Bi2Sb2As3P (Cm)

This crystal was modelled from BiSbAs2 (Pm) by replacing 25% of the As by P in an ordered pattern.

Method
VASP relaxed the cell in r2SCAN, with PBE PAW potentials (P, As, Sb, Bi_d), a 450 eV cutoff, Gaussian smearing of 0.1 eV. A copy was also relaxed with PBEsol (VASP) and the machine-learned potential MACE-MPA-0.

Computing times, on virtual CPUs of a shared AMD EPYC server
Method | k-points | One run
r2SCAN (VASP) | 7×7×7 | 4.2 min on 6 CPUs
PBEsol (VASP) | 7×7×7 | 4.2 min on 2 CPUs
MS-PBEl (VASP) | 7×7×7 | 5.6 min on 4 CPUs
HSE06 (VASP) | 6×6×6 | 37 min on 16 CPUs
MACE-MPA-0 | n/a | under 1 s on 1 CPU
One run is the wall time to compute the 8-atom cell from scratch, at fixed geometry with those k-points, plus any analysis of its bands, orbitals and charges, which differs between methods. HSE06 (VASP) takes its exact exchange from every second k-point along each axis.

The formation energy's elemental references include orthorhombic P.

Structure
The crystal is monoclinic, Cm (No. 8), with a = 8.878 Å, b = 8.187 Å, c = 7.108 Å, β = 122.6°. Its sites are P 2a (0.185, 0, 0.469); As 2a (0.695, 0, 0.468), 4b (0.197, 0.248, 0.957); Sb 4b (0.011, 0.244, 0.505); Bi 2a (0.005, 0, 0.011), 2a (0.502, 0, 0.996). Sb has 4 As at 2.71 to 3.35 and 1 P at 2.62 Å.

Properties
Formation energy (eV/atom): r2SCAN gives 0.017, PBEsol gives 0.016, MACE-MPA-0 gives 0.013
Volume per atom (Å³): r2SCAN gives 27.21, PBEsol gives 25.68, MACE-MPA-0 gives 27.84
Bulk modulus (GPa): MACE-MPA-0 gives 37

It has no band gap in r2SCAN. It has none in HSE06 either.

Stability
At 0 K, MACE-MPA-0 finds no imaginary vibration in a supercell of 64 atoms. Its r2SCAN energy of mixing from BiSbAs2 and BiSbP2 in the Pm structure is +5 meV/atom.